Crystal record: Si3Ge9N16 (P1)

This crystal was built from Ge3N4 (P31c) by replacing 25% of the Ge by Si in an ordered pattern. The last LDA run on this cell left a force of 0.11 eV/Å, so it isn't at rest in the electronic state that this run found.

The geometry is from LDA (420 eV cutoff).

Computing times, on virtual CPUs of a shared Intel Xeon (Granite Rapids) server
Method | k-points | One run
LDA | 3×3×4 | 4.7 min on 1 CPU
One run is the wall time to compute the 28-atom cell from scratch, at fixed geometry with those k-points, plus any analysis of its bands, orbitals and charges, which differs between methods.

Method | Band gap (eV) | Formation energy (eV/atom) | Volume per atom (Å³) | Harmonic-mean electron mass (m_e)
LDA | 3.11 | −0.615 | 11.67 | 0.340

In LDA the gap is indirect; the valence edge is mainly N p; the conduction edge is mainly Ge s and N s.

At 0 K, the machine-learned potential PET-OMat-S finds no imaginary vibration in a supercell of 56 atoms.

The crystal is triclinic (P1). Its primitive cell in fractional coordinates:
a, b, c = 8.06, 8.048, 5.819 Å; α, β, γ = 90.35°, 90.09°, 120.05°
N 0.6817 0.0019 0.7739
N 0.0063 0.691 0.7609
N 0.62 0.6583 0.0004
N 0.0503 0.3871 0.9996
N 0.3127 0.3156 0.2613
N 0.9584 0.3404 0.4967
N 0.6718 0.9999 0.2724
N 0.0085 0.0151 0.0264
N 0.3481 0.9586 0.011
N 0.3091 0.3176 0.7749
N 0.9882 0.6796 0.2742
N 0.665 0.6103 0.5027
N 0.9931 0.9849 0.5222
N 0.6596 0.3212 0.1671
N 0.3933 0.0495 0.4901
N 0.336 0.669 0.6632
Si 0.1692 0.258 0.0211
Si 0.5116 0.0812 0.2297
Si 0.9128 0.7422 0.5232
Ge 0.4916 0.5711 0.7275
Ge 0.2479 0.165 0.5188
Ge 0.0836 0.5121 0.726
Ge 0.9157 0.4256 0.2252
Ge 0.8303 0.0805 0.5232
Ge 0.7499 0.9191 0.0266
Ge 0.4287 0.9225 0.7282
Ge 0.5705 0.4854 0.227
Ge 0.0862 0.8372 0.0265